MoAlSb (I4mm)

The starting structure is a calculated one from the Alexandria database (agm003158780).

r2SCAN: meta-GGA DFT (VASP), gave the structure
PBEsol: plane-wave DFT (VASP), relaxed for itself
SevenNet-0: machine-learned potential, relaxed for itself

Computing times, on virtual CPUs of a shared Intel Xeon server
Method | k-points | One run
r2SCAN (VASP) | 11×11×11 | not given
r2SCAN (GPAW) | 11×11×11 | 4.8 min on 2 CPUs
PBEsol (VASP) | 11×11×11 | not given
r2SCAN-L (VASP) | 11×11×11 | not given
HSEsol (VASP) | 10×10×10 | not given
HSE06 (VASP) | 10×10×10 | not given
SevenNet-0 | n/a | under 1 s on 1 CPU
PBEsol+DMFT (w2dynamics) | 10×10×10 | not given
One run is the wall time to compute the 3-atom cell from scratch, at fixed geometry with those k-points, plus any analysis of its bands, orbitals and charges, which differs between methods. HSEsol (VASP) takes its exact exchange from every second k-point along each axis. HSE06 (VASP) takes its exact exchange from every second k-point along each axis. DMFT's k-points and times are for primitive cells, which can have fewer atoms, and one run covers its bands and all the iterations of its loop.

The density of states is a broadened average over interpolated bands, and can be 20% or more from the value at the Fermi level itself.

The crystal is tetragonal (I4mm). Its primitive cell in POSCAR format:
MoAlSb
1.0
0 -3.4528 0
-3.4528 0 0
1.7264 -1.7264 -4.2915
Al Mo Sb
1 1 1
Direct
0.3423 0.6577 0.3153
0.0003 0.9997 0.9994
0.664 0.336 0.6721

Property | r2SCAN | PBEsol | SevenNet-0
Formation energy (eV/atom) | −0.149 | −0.182 | −0.109
Volume per atom (Å³) | 17.05 | 16.87 | 17.51
Bulk modulus (GPa) | n/a | 157 | 121
Density of states at E_F (states/eV per atom) | 0.09 | 0.12 | n/a
Shear modulus (GPa) | n/a | 123 | 18
Debye temperature from elasticity (K) | n/a | 502 | 201
Highest phonon at Γ (cm⁻¹) | n/a | 338 | 265

It has no band gap in r2SCAN, and the states at the Fermi level are mainly Mo d. It has none in HSEsol or HSE06 either. Dynamical mean-field theory (PBEsol+DMFT in w2dynamics; U = 3.2 eV and J = 0.53 eV on Mo d; a static U of 2 eV on Sb p) describes the paramagnet at 600 K. Such results depend on U and J, and some true Mott insulators stay metals. The paramagnet is a Fermi liquid. It has a mass enhancement of 1.1 and no large unscreened d moment.

At 0 K, PBEsol finds no imaginary vibration at the zone centre, though SevenNet-0 finds a vibration that is very soft or unstable.